Crystal record: HfZrSeSTe2 (Pm)

HfZrSeSTe2 was derived from HfZrSe2Te2 (Pm; itself made from HfSe2 by substitution) by making a 1 + 1 superlattice of Se and S (100) planes ({0001} on the underlying hexagonal axes).

Method
We optimised the atoms and lattice with plane-wave PBE+D3(BJ) in VASP, keeping the symmetry. We then ran r2SCAN (GPAW) on the result.

Computing times, on virtual CPUs of a shared server
Method | k-points | One run
PBE+D3(BJ) (VASP) | 8×5×3 | not given
r2SCAN (GPAW) | 8×5×3 | 9.2 min on 8 CPUs
One run is the wall time to compute the 12-atom cell from scratch, at fixed geometry with those k-points, plus any analysis of its bands, orbitals and charges, which differs between methods.

The density of states is a broadened average over interpolated bands, and can be 20% or more from the value at the Fermi level itself. The formation energy's elemental references include the S8 molecule. The k-mesh alone can make changes of about 3% in the density of states, so its trend here is hardly resolved.

Properties
Property | Method and value
Formation energy (eV/atom) | PBE+D3(BJ) gives −1.173
Volume per atom (Å³) | PBE+D3(BJ) gives 25.84
Density of states within 0.4 eV of E_F (states/eV per atom) | PBE+D3(BJ) gives 0.24, r2SCAN gives 0.17

It has no band gap in PBE+D3(BJ), and the states at the Fermi level are mainly Zr d and Hf d.

Structure
data_HfZrSeSTe2
_symmetry_space_group_name_H-M 'Pm'
_symmetry_Int_Tables_number 6
_cell_length_a 6.527
_cell_length_b 3.771
_cell_length_c 12.6
_cell_angle_alpha 90
_cell_angle_beta 90.02
_cell_angle_gamma 90
loop_
_atom_site_label
_atom_site_fract_x
_atom_site_fract_y
_atom_site_fract_z
S1 0.8282 0.5 0.6223
Se1 0.8296 0.5 0.1302
S2 0.3383 0 0.6207
Se2 0.3366 0 0.1292
Zr1 0.9999 0 0.5181
Zr2 0.0001 0 0.0084
Te1 0.168 0.5 0.8574
Te2 0.167 0.5 0.3655
Te3 0.6652 0 0.8578
Te4 0.6659 0 0.3654
Hf1 0.5007 0.5 0.517
Hf2 0.5006 0.5 0.0081